In4B2Sb3As3 (P-4m2)

In4B2Sb3As3 was derived from In4Ga2P3As3 (P-4m2; itself made from In2PAs by substitution) by replacing P by Sb, then replacing Ga by B.

The geometry is from r2SCAN (VASP, 520 eV cutoff) under symmetry constraints. Values from PBEsol (VASP) follow a separate relaxation.

Computing times, on virtual CPUs of a shared Intel Xeon server
Method | k-points | One run
r2SCAN (VASP) | 7×7×2 | 4 min on 2 CPUs
PBEsol (VASP) | 7×7×2 | 5 min on 1 CPU
HSE06 (VASP) | 8×8×2 | 26 min on 16 CPUs
One run is the wall time to compute the 12-atom cell from scratch, at fixed geometry with those k-points, plus any analysis of its bands, orbitals and charges, which differs between methods. HSE06 (VASP) takes its exact exchange from every second k-point along each axis.

The hardness isn't simulated, but is estimated as 0.151 times the shear modulus, by Teter's empirical rule. In tests on known covalent crystals, that was typically within 20% of the measured hardness, and at times 50% off. It leaves out the hardening of real samples by alloying, dopants and other defects.

data_In4B2Sb3As3
_symmetry_space_group_name_H-M 'P-4m2'
_symmetry_Int_Tables_number 115
_cell_length_a 4.115
_cell_length_b 4.115
_cell_length_c 18.313
_cell_angle_alpha 90
_cell_angle_beta 90
_cell_angle_gamma 90
loop_
_atom_site_label
_atom_site_fract_x
_atom_site_fract_y
_atom_site_fract_z
Sb1 0 0 0
Sb2 0 0 0.3779
B1 0.5 0 0.4431
As1 0.5 0.5 0.188
As2 0.5 0.5 0.5
In1 0.5 0 0.1001
In2 0 0.5 0.2755

Property | Method and value
Formation energy (eV/atom) | r2SCAN gives 0.100, PBEsol gives 0.216
Volume per atom (Å³) | r2SCAN gives 25.84, PBEsol gives 25.37
Bulk modulus (GPa) | r2SCAN gives 61, PBEsol gives 61
Vickers hardness estimate (GPa) | r2SCAN gives 4.1, PBEsol gives 3.7

It has no band gap in r2SCAN. It has none in HSE06 either. Local-orbital BLYP in the program SIESTA disagrees on the volume per atom, giving 28.84 Å³.

At 0 K, PBEsol finds no imaginary vibration at the zone centre. In r2SCAN it is unstable against its elements.